Relaxed structures: WS2

Sheets with different numbers of (0001) layers were taken from layered WS2, stacked as in the bulk. Each sheet stands free in vacuum, and its atoms and in-plane lattice relaxed.

WS2 (R3m), relaxed in LDA (VASP):
{"group": "R3m", "cell": {"a": 3.135, "c": 18.169}, "sites": [["S", "3a", 0, 0, 0.248], ["S", "3a", 0, 0, 0.4201], ["W", "3a", 0, 0, 0.0007]]}

A sheet of WS2 (R3m), 2 layers, relaxed in LDA (VASP):
6
Lattice="3.1327 0 0 -1.5664 2.713 0 0 0 22.1799" pbc="T T F"
S 0 1.809 6.493
W 0 0 8.056
S 0 1.809 9.621
S 0 0 12.559
W 1.566 0.904 14.123
S 0 0 15.687

A sheet of WS2 (R3m), 5 layers, relaxed in LDA (VASP):
15
Lattice="3.1342 0 0 -1.5671 2.7143 0 0 0 40.2836" pbc="T T F"
S 0 1.81 6.456
W 0 0 8.018
S 0 1.81 9.583
S 0 0 12.52
W 1.567 0.905 14.083
S 0 0 15.648
S 1.567 0.905 18.579
W 0 1.81 20.142
S 1.567 0.905 21.707
S 0 1.81 24.637
W 0 0 26.2
S 0 1.81 27.765
S 0 0 30.699
W 1.567 0.905 32.262
S 0 0 33.825
